Crystal record: La2Mn17C2 (C2/m)

The starting structure is Materials Project mp-1223491.

VASP relaxed the atoms and the lattice in PBE, with PBE PAW potentials (C, Mn_pv, La), a 520 eV cutoff, Gaussian smearing of 0.1 eV and 4×4×4 k-points along the computed cell's own vectors. The spins are collinear and spin–orbit coupling is left out, so no moment has an orbital part. An atom's moment is the part within a sphere round it, so the atoms' moments needn't add up to the cell's. In a test, such moments on V to Ni lay typically 0.2 to 0.4 μB from measured ordered moments.

Computing times, on virtual CPUs of a shared server
Method | k-points | Work | Runs | Total CPU time
PBE (VASP) | 4×4×4 | 1 cell of 21 atoms, relaxed | 3 | 26 h
A total includes any relaxation, mostly from another method's geometry, and further runs for band edges, spin states, other properties or references, whose cells and meshes can differ.

The PBE formation energy is against the pure elements, each relaxed by the same method, and has no fitted corrections. In a test on known compounds, such values lay typically 0.05 eV per atom from measured enthalpies, and over 0.18 in one case of ten. It doesn't show whether the crystal is stable against other compounds.

Net spin moment of the 21-atom cell: PBE gives 5.26 μB
Formation energy: PBE gives 0.013 eV/atom
Volume: PBE gives 12.95 Å³ per atom

In PBE the state given has antiparallel spins that don't cancel, and no gap or one of under 0.1 eV. Its spins started with sizes of 4 μB on Mn. The crystal was relaxed from a start with parallel spins. No other order was tried, so the true one is left open. The relaxation kept the symmetry of the atoms and their starting spins. Any distortions of under 0.02 Å were then averaged out.

The crystal is monoclinic (C2/m). Its 21-atom cell in extended XYZ format, in Å:
21
Lattice="4.8208 -4.3991 0.0097 4.8208 4.3991 0.0097 -0.9482 0 6.4101" pbc="T T T"
C 1.936 2.2 3.21
C 1.936 -2.2 3.21
Mn 8.641 0 0.618
Mn 0.053 0 5.811
Mn 4.821 -2.084 0.01
Mn 7.557 -1.205 4.622
Mn 1.137 -1.205 1.807
Mn 1.137 1.205 1.807
Mn 7.557 1.205 4.622
Mn 4.821 2.084 0.01
Mn 5.178 2.361 4.263
Mn 3.186 0 0.829
Mn 5.178 -2.361 4.263
Mn 3.516 -2.361 2.166
Mn 5.507 0 5.6
Mn 3.516 2.361 2.166
Mn -0.474 0 3.205
Mn 2.41 -2.2 0.005
Mn 2.41 2.2 0.005
La 5.84 0 2.194
La 2.853 0 4.236

Spin moments in μB, in the same order of atoms:
PBE: −0.08 −0.08 −1.76 −1.76 −1.83 0.44 0.44 0.44 0.44 −1.83 1.78 2.74 1.78 1.78 2.74 1.78 −1.58 0.02 0.02 −0.05 −0.05